Relaxed structures: CuIn2PS2

Hydrostatic pressure was applied to CuIn2PS2. The atoms and the lattice relaxed at each pressure.

CuIn2PS2 (I-4m2), at 1.5 GPa, relaxed in PBEsol (VASP):
{"group": "I-4m2", "cell": {"a": 3.992, "c": 16.459}, "sites": [["Cu", "2a", 0, 0, 0], ["In", "4e", 0, 0, 0.3414], ["P", "2c", 0, 0.5, 0.25], ["S", "4f", 0, 0.5, 0.5681]]}

CuIn2PS2 (I-4m2), at 3 GPa, relaxed in PBEsol (VASP):
{"group": "I-4m2", "cell": {"a": 3.968, "c": 16.348}, "sites": [["Cu", "2a", 0, 0, 0], ["In", "4e", 0, 0, 0.3415], ["P", "2c", 0, 0.5, 0.25], ["S", "4f", 0, 0.5, 0.5679]]}

CuIn2PS2 (I-4m2), at 4.5 GPa, relaxed in PBEsol (VASP):
{"group": "I-4m2", "cell": {"a": 3.948, "c": 16.242}, "sites": [["Cu", "2a", 0, 0, 0], ["In", "4e", 0, 0, 0.3416], ["P", "2c", 0, 0.5, 0.25], ["S", "4f", 0, 0.5, 0.5677]]}

CuIn2PS2 (I-4m2), at 6 GPa, relaxed in PBEsol (VASP):
{"group": "I-4m2", "cell": {"a": 3.929, "c": 16.139}, "sites": [["Cu", "2a", 0, 0, 0], ["In", "4e", 0, 0, 0.3417], ["P", "2c", 0, 0.5, 0.25], ["S", "4f", 0, 0.5, 0.5674]]}
